Trigonal TiHfPtSe6 from first principles

This crystal was built from TiSnPtSe6 (P312; itself made from SnSe2 by substitution) by replacing Sn by Hf.

Structure relaxed by r2SCAN+rVV10 in our DFT code. Also run on that structure: the hybrid HSE06 (VASP). Relaxed separately: rVV10 (our DFT code).

Computing times, on virtual CPUs of a shared AMD EPYC server
Method | k-points | One run
r2SCAN+rVV10 (our DFT code) | 4×4×4 | 47 s on 1 CPU
r2SCAN+rVV10 (VASP) | 4×4×4 | not given
rVV10 (our DFT code) | 4×4×4 | 31 s on 1 CPU
r2SCAN (our DFT code) | 4×4×4 | 38 s on 1 CPU
HSE03 (VASP) | 2×2×2 | not given
HSE06 (VASP) | 2×2×2 | not given
PBEsol+DMFT (w2dynamics) | 6×6×6 | not given
One run is the wall time to compute the 9-atom cell from scratch, at fixed geometry with those k-points, plus any analysis of its bands, orbitals and charges, which differs between methods. DMFT's k-points and times are for primitive cells, which can have fewer atoms, and one run covers its bands and all the iterations of its loop.

Spin-orbit coupling is left out of the properties listed below, though the crystal holds Pt.

data_TiHfPtSe6
_symmetry_space_group_name_H-M 'P312'
_symmetry_Int_Tables_number 149
_cell_length_a 6.241
_cell_length_b 6.241
_cell_length_c 6.275
_cell_angle_alpha 90
_cell_angle_beta 90
_cell_angle_gamma 120
loop_
_atom_site_label
_atom_site_fract_x
_atom_site_fract_y
_atom_site_fract_z
Ti1 0 0 0
Se1 0.0146 0.3354 0.2445
Hf1 0.6667 0.3333 0
Pt1 0.3333 0.6667 0

Hf has 6 Se at 2.65 Å; Ti has 6 Se at 2.56 Å; Pt has 6 Se at 2.54 Å.

Property | r2SCAN+rVV10 | HSE06 | rVV10
Band gap (eV) | 0.51 | 0.92 | 0.29
Formation energy (eV/atom) | −1.032 | n/a | −0.841
Volume per atom (Å³) | 23.52 | n/a | 24.03
Harmonic-mean electron mass (m_e) | 1.099 | n/a | n/a
Harmonic-mean hole mass (m_e) | 0.34 | n/a | n/a
Highest TO phonon at Γ (cm⁻¹) | 252 | n/a | 227

In r2SCAN+rVV10 the gap is indirect; the valence edge is mainly Se p. VdW-DF2 in the program VASP disagrees on the volume per atom, giving 26.38 Å³. LDA in the program GPAW disagrees on the volume per atom, giving 21.72 Å³. Dynamical mean-field theory (PBEsol+DMFT in w2dynamics; U = 3.7 eV and J = 0.57 eV on Ti d; a static U of 3 eV on Se p) describes the paramagnet at 600 K. Such results depend on U and J, and a gap is typically 0.6 eV off. The paramagnet is an insulator, whose states are 6% Ti d just below the gap and 65% just above. It has a gap of about 0.3 eV and no large unscreened d moment.

At 0 K, r2SCAN+rVV10 finds it unstable, with imaginary vibration at the zone centre (down to 28i cm⁻¹).